Computed properties of Bi2InSbSTe5 (Pm)

This crystal was derived from Bi2Sb2STe5 (P2/m; itself made from Sb2Te3 by substitution) by replacing 50% of the Sb by In in an ordered pattern.

Method
We optimised the atoms and lattice with plane-wave r2SCAN+D3(BJ) in VASP, keeping the symmetry. We then ran the hybrid HSE06+D3(BJ) (VASP) on the result. For comparison we relaxed it with rev-vdW-DF2 (VASP).

Computing times, on virtual CPUs of a shared Intel Xeon server
Method | k-points | One run
r2SCAN+D3(BJ) (VASP) | 4×7×3 | not given
r2SCAN+D3(BJ) (GPAW) | 4×7×3 | 14 min on 8 CPUs
rev-vdW-DF2 (VASP) | 4×7×3 | not given
mBEEF (VASP) | 4×7×3 | not given
r2SCAN+rVV10 (VASP) | 4×7×3 | not given
HSE06+D3(BJ) (VASP) | 2×4×2 | not given
HSE12s (VASP) | 2×4×2 | not given
One run is the wall time to compute the 10-atom cell from scratch, at fixed geometry with those k-points, plus any analysis of its bands, orbitals and charges, which differs between methods.

Spin-orbit coupling is left out of the properties listed below, though the crystal holds Bi, Sb and Te. The formation energy's elemental references include the S8 molecule.

Structure
The crystal is monoclinic (Pm). Its primitive cell in extended XYZ format, in Å:
10
Lattice="7.4203 0 -0.0389 0 4.2493 0 -2.4275 0 10.1964" pbc="T T T"
S -2.239 0 10.063
In -1.262 2.125 8.466
Sb 6.226 2.125 1.854
Te 5.009 0 3.459
Te -0.042 0 6.783
Te 1.126 2.125 3.7
Te 3.911 2.125 6.521
Te 1.233 2.125 10.164
Bi 2.564 0 8.16
Bi 2.301 0 1.834

Properties
Method | Band gap (eV) | Formation energy (eV/atom) | Volume per atom (Å³) | Harmonic-mean hole mass (m_e)
r2SCAN+D3(BJ) | 0.42 | −0.280 | 32.11 | 0.26
HSE06+D3(BJ) | 0.61 | n/a | n/a | n/a
rev-vdW-DF2 | 0.11 | −0.228 | 31.87 | n/a

In r2SCAN+D3(BJ) the gap is indirect; the valence edge is mainly Te p. The machine-learned potential PET-OMAD-S+D3(BJ) disagrees on the volume per atom, giving 28.75 Å³.

Stability
At 0 K, the machine-learned potential PET-OMAD-S+D3(BJ) finds no imaginary vibration in a supercell of 80 atoms.